Relaxed structures: LiMo6Se8

In LiMo6Se8, every Mo atom was replaced by W or Bi. Each began in the structure of LiMo6Se8, and the atoms and the lattice relaxed within its symmetry.

LiBi6Se8 (R-3), held on the lattice of LiMo6Se8, relaxed in PBEsol (VASP):
{"group": "R-3", "cell": {"a": 9.508, "c": 11.309}, "sites": [["Bi", "18f", 0.0203, 0.7843, 0.4063], ["Li", "3a", 0, 0, 0], ["Se", "6c", 0, 0, 0.2605], ["Se", "18f", 0.0561, 0.8192, 0.904]]}
